Relaxed structures: NbWTe4

In NbWTe4, every Te atom was replaced by S or Se. Each began in the structure of NbWTe4, and the atoms and the lattice relaxed within its symmetry.

NbWSe4 (P-6m2), relaxed in rev-vdW-DF2 (Quantum ESPRESSO):
{"group": "P-6m2", "cell": {"a": 3.375, "c": 12.991}, "sites": [["Nb", "1a", 0, 0, 0], ["Se", "2g", 0, 0, 0.3731], ["Se", "2h", "1/3", "2/3", 0.1309], ["W", "1d", "1/3", "2/3", 0.5]]}
